MgBeZn2Se4 (Ama2)

MgBeZn2Se4 was built from MgCdZn2Se4 (I-42m) by replacing Cd by Be, then rearranging the Mg and Zn atoms into a pattern of space group Ama2.

How was it computed?
VASP relaxed the cell in HSE06, with PBE PAW potentials (Be, Mg, Zn, Se), a 450 eV cutoff, Gaussian smearing of 0.02 eV, 25% exact exchange screened at 0.2 1/Å, and energies, forces and stresses corrected to twice the k-points along each axis by r2SCAN's change. A copy was also relaxed with r2SCAN (VASP).

Computing times, on virtual CPUs of a shared AMD EPYC server
Method | k-points | One run
HSE06 (VASP) | 3×3×3 | 13 min on 16 CPUs
r2SCAN (VASP) | 4×4×4 | 3.1 min on 12 CPUs
PBE0 (VASP) | 3×3×2 | 4.6 min on 16 CPUs
One run is the wall time to compute the 16-atom cell from scratch, at fixed geometry with those k-points, plus any analysis of its bands, orbitals and charges, which differs between methods. Semilocal runs correct the energies, forces and stresses of HSE06 (VASP) for a coarse k-mesh, and a single run's time leaves them out.

The HSE06 k-mesh is coarse, which can put its gap about 0.05 eV off.

Where are the atoms?
The crystal is orthorhombic (Ama2). Its primitive cell in POSCAR format:
MgBeZn2Se4
1.0
-2.8049 2.8049 5.6419
2.8049 -2.8049 5.6419
5.6051 5.6051 0
Zn Mg Se Be
4 2 8 2
Direct
0.0006 0.9995 0
0.4995 0.5006 0.5
0.5002 0.0002 0.75
0.5002 0.0002 0.25
0.9998 0.4998 0.25
0.9998 0.4998 0.75
0.8455 0.3796 0
0.3505 0.8857 0.5
0.3892 0.3801 0.2326
0.8801 0.8892 0.7326
0.3857 0.8505 0
0.8796 0.3455 0.5
0.8801 0.8892 0.2674
0.3892 0.3801 0.7674
0.502 0.4978 0
0.9978 0.002 0.5

What does the calculation predict?
Property | HSE06 | r2SCAN
Band gap (eV) | 3.01 | 2.56
Formation energy (eV/atom) | −0.994 | −0.996
Volume per atom (Å³) | 22.17 | 22.04

In HSE06 the gap is direct in this ordered cell; the valence edge is mainly Se p; the conduction edge is mainly Se s and Zn s.

What is known of its stability?
At 0 K, the machine-learned potential MACE-MPA-0 finds no imaginary vibration in a supercell of 64 atoms. In HSE06 another ordering, of space group Fmm2, lies 10 meV/atom lower.